Relaxed structures: BiGaO3

In BiGaO3, one Ga atom in 8 was replaced by Mg or Zn. All runs used one cell of 40 atoms, in which the atoms and the lattice relaxed.

Mg substituting for Ga in BiGaO3 (P21/c), 1 in 8, spin-polarized, relaxed in HSE06:
40
Lattice="-3.5357 -0.0291 7.1984 7.4607 5.3216 0.1184 -7.3412 5.1545 -0.0968" pbc="T T T"
O -1.067 4.468 0.179
Mg -4.46 6.45 0.243
Ga -2.93 3.911 0.31
Ga 4.373 3.995 0.39
O 6.155 4.643 0.421
Ga 3.048 6.637 0.376
Bi 0.889 9.241 0.698
Bi 1.101 4.124 0.758
O -2.506 2.13 0.943
O -2.532 7.379 0.875
O -3.962 4.823 1.548
O 3.246 4.858 1.604
O 2.081 2.436 2.02
O 2.504 7.495 2.113
O -6.511 4.777 2.553
O 0.867 4.873 2.742
Bi -2.413 6.633 2.879
Bi -2.614 1.384 2.958
Ga -4.604 3.953 3.184
Ga -6.113 6.554 3.213
Ga 2.685 3.982 3.419
Ga 1.387 6.663 3.352
O -0.389 7.312 3.357
O -0.554 1.952 3.526
O -2.995 8.405 3.73
O -2.97 3.225 3.809
O -4.645 5.671 4.108
O 2.731 5.669 4.34
O -5.773 2.94 4.433
Bi -0.477 3.844 4.581
Bi -0.262 9.13 4.605
O 1.524 2.968 4.656
O -6.693 5.362 6.165
Bi -4.795 6.319 6.21
O 0.617 5.545 6.367
Bi 2.674 6.424 6.434
O -0.697 3.11 6.624
O -0.411 8.273 6.627
O -9.772 5.668 6.831
O -2.192 5.937 7.039

Mg substituting for Ga in BiGaO3 (P21/c), 1 in 8, spin-polarized, relaxed in PBEsol:
40
Lattice="-3.531 -0.0253 7.1731 7.4003 5.2911 0.0957 -7.3068 5.1604 -0.0815" pbc="T T T"
O -1.101 4.49 0.21
Mg -4.444 6.45 0.238
Ga -2.946 3.921 0.274
Ga 4.334 3.99 0.319
Ga 3.012 6.606 0.31
O 6.101 4.642 0.439
Bi 1.07 4.098 0.747
Bi 0.886 9.172 0.7
O -2.55 7.368 0.821
O -2.535 2.125 0.871
O -3.966 4.824 1.546
O 3.212 4.866 1.555
O 2.13 2.409 2.053
O 2.486 7.47 2.122
O -6.456 4.757 2.617
O 0.864 4.833 2.79
Bi -2.659 1.327 2.914
Bi -2.458 6.596 2.854
Ga -4.59 3.934 3.217
Ga -6.073 6.549 3.255
O -0.409 7.302 3.275
Ga 2.653 3.935 3.424
Ga 1.354 6.637 3.374
O -0.558 1.925 3.475
O -2.954 8.423 3.736
O -2.945 3.199 3.834
O -4.544 5.676 4.11
O 2.78 5.656 4.303
O -5.76 2.917 4.494
Bi -0.565 3.842 4.519
Bi -0.35 9.138 4.536
O 1.507 2.928 4.694
O -6.692 5.363 6.103
O 0.577 5.52 6.244
Bi -4.755 6.373 6.22
Bi -4.705 1.148 6.313
O -0.771 3.098 6.582
O -0.559 8.283 6.591
O -9.744 5.672 6.812
O -2.255 5.951 6.987

Mg substituting for Ga in BiGaO3 (P21/c), 1 in 8, spin-polarized, relaxed in r2SCAN:
40
Lattice="-3.547 -0.0261 7.1392 7.4689 5.2852 0.1119 -7.3709 5.1496 -0.097" pbc="T T T"
O -1.106 4.476 0.199
Mg -4.48 6.43 0.237
Ga -2.955 3.909 0.29
Ga 4.379 3.98 0.37
Ga 3.046 6.595 0.358
O 6.151 4.638 0.459
Bi 1.069 4.079 0.72
Bi 0.863 9.162 0.671
O -2.54 2.129 0.923
O -2.568 7.357 0.857
O -3.976 4.818 1.543
O 3.253 4.844 1.587
O 2.114 2.409 2.015
O 2.488 7.468 2.095
O -6.522 4.759 2.542
O 0.872 4.842 2.726
Bi -2.624 1.346 2.944
Bi -2.444 6.577 2.866
Ga -4.627 3.926 3.171
Ga -6.137 6.535 3.199
Ga 1.372 6.63 3.336
O -0.398 7.288 3.279
Ga 2.688 3.944 3.385
O -0.549 1.951 3.451
O -3.018 8.374 3.729
O -2.993 3.199 3.822
O -4.642 5.657 4.075
O 2.752 5.641 4.297
O -5.806 2.927 4.433
Bi -0.511 3.857 4.521
Bi -0.313 9.114 4.54
O 1.52 2.944 4.641
O -6.724 5.362 6.089
Bi -4.805 6.352 6.167
Bi -4.766 1.141 6.273
O 0.612 5.521 6.273
O -0.711 3.089 6.56
O -0.471 8.248 6.57
O -9.796 5.648 6.746
O -2.208 5.911 6.942

Zn substituting for Ga in BiGaO3 (P21/c), 1 in 8, spin-polarized, relaxed in HSE06:
40
Lattice="-3.5657 -0.0691 7.2021 7.387 5.1989 0.0246 -7.4375 5.2629 -0.1412" pbc="T T T"
Zn -4.64 6.561 -0.067
O -1.208 4.57 0.14
Ga -3.005 3.989 0.277
Ga 4.317 3.965 0.311
O 6.063 4.67 0.341
Ga 2.905 6.578 0.317
Bi 0.884 4.02 0.588
Bi 0.618 9.182 0.553
O -2.473 7.508 0.798
O -2.64 2.195 0.945
O 3.25 4.848 1.551
O -3.823 4.875 1.693
O -4.988 7.464 1.981
O 2.228 7.485 2
O -6.544 4.783 2.502
O 0.814 4.747 2.607
Bi -2.878 6.721 2.699
Bi -2.585 1.348 2.932
Ga -6.154 6.567 3.141
Ga -4.697 3.874 3.212
Ga 1.186 6.541 3.232
O -0.505 1.933 3.312
Ga 2.638 3.936 3.291
O -0.669 7.044 3.394
O -3.093 8.534 3.709
O -3.071 3.126 3.861
O -4.702 5.623 4.104
O 2.603 5.615 4.229
O -5.931 2.906 4.45
O 1.517 2.901 4.543
Bi -0.465 3.804 4.475
Bi -0.515 8.948 4.515
O -6.842 5.396 6.123
O 0.49 5.511 6.249
Bi -4.9 6.339 6.211
Bi 2.496 6.368 6.292
O -0.607 3.021 6.495
O -0.647 8.223 6.578
O -9.899 5.667 6.769
O -2.333 5.808 6.977

Zn substituting for Ga in BiGaO3 (P21/c), 1 in 8, spin-polarized, relaxed in PBEsol:
40
Lattice="-3.5848 -0.0476 7.429 7.1924 5.217 -0.0754 -7.2361 5.2746 -0.0089" pbc="T T T"
Ga 2.89 6.523 -0.042
O 6.001 4.606 0.13
Ga -2.993 4.006 0.321
O -1.235 4.671 0.452
O -2.708 7.469 0.625
Bi 0.889 9.317 0.739
O -2.626 2.181 0.825
Bi 1.052 4.015 0.8
O 3.14 4.931 1.168
O -4.082 4.78 1.659
O 2.272 7.447 2.257
O -4.986 7.634 2.431
Bi -2.932 6.75 2.696
Bi -2.806 1.303 2.877
O 0.913 4.748 2.887
O -6.479 4.817 2.938
O -0.666 7.119 3.414
O -0.619 1.933 3.487
Ga -4.641 3.906 3.494
Ga 1.153 6.552 3.483
Ga -6.086 6.607 3.592
Ga 2.47 3.854 3.813
O -2.947 8.591 3.852
O -2.969 3.161 3.974
O 2.728 5.648 4.42
O -4.479 5.662 4.355
Bi -0.815 3.852 4.455
Bi -0.614 8.979 4.583
O -5.779 2.888 4.792
O 1.363 2.849 4.974
O 0.447 5.559 6.12
O -6.733 5.298 6.22
O -0.952 3.154 6.51
Bi -4.674 1.24 6.556
Bi -4.697 6.335 6.555
O -0.913 8.263 6.7
Zn -7.952 6.58 7.054
O -9.694 5.861 7.216
O -2.468 5.853 7.162
Ga 0.656 3.937 7.346

Zn substituting for Ga in BiGaO3 (P21/c), 1 in 8, spin-polarized, relaxed in r2SCAN:
40
Lattice="-3.5674 -0.053 7.1363 7.399 5.186 0.0401 -7.4421 5.2388 -0.129" pbc="T T T"
Zn -4.626 6.513 -0.016
O -1.221 4.562 0.195
Ga -3.016 3.972 0.264
Ga 4.331 3.96 0.311
Ga 2.91 6.543 0.315
O 6.066 4.693 0.419
Bi 0.886 3.968 0.593
Bi 0.63 9.129 0.556
O -2.472 7.482 0.805
O -2.663 2.18 0.925
O 3.258 4.845 1.552
O -3.877 4.863 1.645
O -4.991 7.45 1.979
O 2.216 7.467 1.984
O -6.541 4.77 2.499
O 0.83 4.738 2.618
Bi -2.853 6.671 2.725
Bi -2.573 1.31 2.916
Ga -6.157 6.556 3.14
O -0.491 1.958 3.241
Ga -4.705 3.856 3.178
Ga 1.198 6.527 3.237
Ga 2.651 3.922 3.294
O -0.65 7.039 3.369
O -3.089 8.502 3.733
O -3.078 3.114 3.838
O -4.679 5.605 4.078
O 2.649 5.615 4.207
O -5.938 2.903 4.434
Bi -0.497 3.829 4.44
O 1.517 2.894 4.547
Bi -0.529 8.977 4.479
O -6.838 5.393 6.044
Bi -4.858 1.212 6.227
O 0.508 5.498 6.175
Bi -4.869 6.355 6.182
O -0.629 3.021 6.465
O -0.671 8.214 6.528
O -9.888 5.656 6.674
O -2.324 5.779 6.883
